Relaxed structures: In2Te3

In In2Te3, one In atom in 14 was replaced by Se or Nb. All runs used one cell of 35 atoms, in which the atoms and the lattice relaxed.

Se substituting for In in In2Te3 (R-3m), 1 in 14, relaxed in r2SCAN+rVV10:
{"group": "R3", "cell": {"a": 11.216, "c": 29.831}, "sites": [["In", "3a", 0, 0, 0.1737], ["In", "9b", 0.0432, 0.2379, 0.8389], ["In", "9b", 0.0536, 0.2434, 0.6359], ["In", "9b", 0.1421, 0.7078, 0.1715], ["In", "9b", 0.1422, 0.713, 0.9683], ["Se", "3a", 0, 0, 0.9795], ["Te", "3a", 0, 0, 0.3539], ["Te", "3a", 0, 0, 0.568], ["Te", "3a", 0, 0, 0.7896], ["Te", "9b", 0.0401, 0.2365, 0.2388], ["Te", "9b", 0.0403, 0.237, 0.4524], ["Te", "9b", 0.0479, 0.23, 0.0244], ["Te", "9b", 0.14, 0.7202, 0.5714], ["Te", "9b", 0.1414, 0.7146, 0.7905], ["Te", "9b", 0.1476, 0.7202, 0.353]]}

Se substituting for In in In2Te3 (R-3m), 1 in 14, relaxed in rVV10:
{"group": "R3", "cell": {"a": 11.585, "c": 28.902}, "sites": [["In", "3a", 0, 0, 0.8288], ["In", "9b", 0.0443, 0.8093, 0.4964], ["In", "9b", 0.0462, 0.8075, 0.6957], ["In", "9b", 0.1406, 0.4307, 0.8295], ["In", "9b", 0.1419, 0.4241, 0.0282], ["Se", "3a", 0, 0, 0.0177], ["Te", "3a", 0, 0, 0.2163], ["Te", "3a", 0, 0, 0.4322], ["Te", "3a", 0, 0, 0.6427], ["Te", "9b", 0.0492, 0.8117, 0.3085], ["Te", "9b", 0.0494, 0.8077, 0.8813], ["Te", "9b", 0.0529, 0.808, 0.0959], ["Te", "9b", 0.1355, 0.4289, 0.2201], ["Te", "9b", 0.1391, 0.4284, 0.4285], ["Te", "9b", 0.147, 0.4312, 0.6367]]}

Nb substituting for In in In2Te3 (R-3m), 1 in 14, relaxed in r2SCAN+rVV10:
{"group": "R3", "cell": {"a": 11.244, "c": 30.017}, "sites": [["In", "3a", 0, 0, 0.2538], ["In", "9b", 0.0405, 0.8054, 0.1274], ["In", "9b", 0.0601, 0.8225, 0.9258], ["In", "9b", 0.1452, 0.4337, 0.4605], ["In", "9b", 0.1505, 0.4365, 0.2546], ["Nb", "3a", 0, 0, 0.4526], ["Te", "3a", 0, 0, 0.076], ["Te", "3a", 0, 0, 0.6411], ["Te", "3a", 0, 0, 0.8604], ["Te", "9b", 0.04, 0.8233, 0.5189], ["Te", "9b", 0.0438, 0.808, 0.7419], ["Te", "9b", 0.0489, 0.8107, 0.3036], ["Te", "9b", 0.1395, 0.4232, 0.8566], ["Te", "9b", 0.1443, 0.4177, 0.6399], ["Te", "9b", 0.151, 0.4387, 0.0762]]}

Nb substituting for In in In2Te3 (R-3m), 1 in 14, relaxed in rVV10:
{"group": "R3", "cell": {"a": 11.55, "c": 29.518}, "sites": [["In", "3a", 0, 0, 0.8871], ["In", "9b", 0.045, 0.2338, 0.3511], ["In", "9b", 0.0472, 0.2311, 0.5528], ["In", "9b", 0.1404, 0.7088, 0.6844], ["In", "9b", 0.1551, 0.7252, 0.8819], ["Nb", "3a", 0, 0, 0.6908], ["Te", "3a", 0, 0, 0.0719], ["Te", "3a", 0, 0, 0.2826], ["Te", "3a", 0, 0, 0.4976], ["Te", "9b", 0.0442, 0.2228, 0.7366], ["Te", "9b", 0.0496, 0.2431, 0.953], ["Te", "9b", 0.0583, 0.248, 0.1655], ["Te", "9b", 0.1408, 0.7107, 0.0718], ["Te", "9b", 0.1434, 0.7149, 0.5022], ["Te", "9b", 0.1576, 0.7057, 0.2907]]}
